Relaxed structures: ZrSiO4

The amount of In in ZrSiO4 was varied, by putting it in place of one Zr atom in cells of 48 and 24 atoms. In each cell the atoms and the lattice relaxed.

In substituting for Zr in ZrSiO4 (I41/a), 12.5% In, spin-polarized, relaxed in PBE (VASP):
{"group": "I-4", "cell": {"a": 6.752, "c": 21.398}, "sites": [["In", "2c", 0, 0.5, 0.25], ["O", "8g", 0.0389, 0.799, 0.5856], ["O", "8g", 0.0409, 0.2943, 0.3388], ["O", "8g", 0.042, 0.3039, 0.8369], ["O", "8g", 0.0426, 0.8011, 0.0855], ["O", "8g", 0.0502, 0.7093, 0.9613], ["O", "8g", 0.0506, 0.7084, 0.462], ["O", "8g", 0.0516, 0.2038, 0.2086], ["O", "8g", 0.0521, 0.2084, 0.7122], ["Si", "4e", 0, 0, 0.2488], ["Si", "4f", 0, 0.5, 0.5005], ["Si", "8g", 0.2483, 0.7495, 0.624], ["Zr", "2a", 0, 0, 0], ["Zr", "2b", 0, 0, 0.5], ["Zr", "2d", 0, 0.5, 0.75], ["Zr", "8g", 0.2474, 0.2515, 0.1249]]}

In substituting for Zr in ZrSiO4 (I41/a), 25% In, spin-polarized, relaxed in PBE (VASP):
24
Lattice="-2.387 -2.3891 5.3868 2.387 2.3891 5.3868 -4.779 4.7832 0" pbc="T T T"
Si 0 0 0.023
Zr -2.389 2.392 -0.001
O -1.249 1.665 1.857
O -3.53 3.118 1.857
Zr -2.362 -0.013 2.691
Zr -2.417 4.797 2.691
O -4.023 1.137 3.53
O 0.775 1.183 3.493
O -5.554 3.6 3.493
O -0.756 3.646 3.53
O -1.659 1.173 4.498
O -3.12 3.61 4.498
In 0 0 5.393
Si -2.389 2.392 5.362
O -3.633 1.641 6.194
O -1.146 3.142 6.194
O 1.166 1.667 6.268
O -5.945 3.116 6.268
O -1.178 0.809 7.285
O -3.601 3.974 7.285
Si -2.394 0.016 8.081
Si -2.385 4.767 8.081
O -0.744 1.248 9.968
O -4.035 3.535 9.968
